Relaxed structures: SrNbO3

In SrNbO3, every Sr atom was replaced by Ca, Ba or Pb. Each began in the structure of SrNbO3, and the atoms and the lattice relaxed within its symmetry.

CaNbO3 (Pm-3m), unstable to distortion according to a learned potential, relaxed in PBE (Quantum ESPRESSO):
{"group": "Pm-3m", "cell": {"a": 4.022}, "sites": [["Ca", "1b", 0.5, 0.5, 0.5], ["Nb", "1a", 0, 0, 0], ["O", "3d", 0, 0, 0.5]]}

PbNbO3 (Pm-3m), relaxed in PBE (Quantum ESPRESSO):
{"group": "Pm-3m", "cell": {"a": 4.084}, "sites": [["Nb", "1a", 0, 0, 0], ["O", "3d", 0, 0, 0.5], ["Pb", "1b", 0.5, 0.5, 0.5]]}

CaNbO3 (Pm-3m), held on the lattice of SrNbO3, relaxed in PBE (Quantum ESPRESSO):
{"group": "Pm-3m", "cell": {"a": 4.063}, "sites": [["Ca", "1b", 0.5, 0.5, 0.5], ["Nb", "1a", 0, 0, 0], ["O", "3d", 0, 0, 0.5]]}
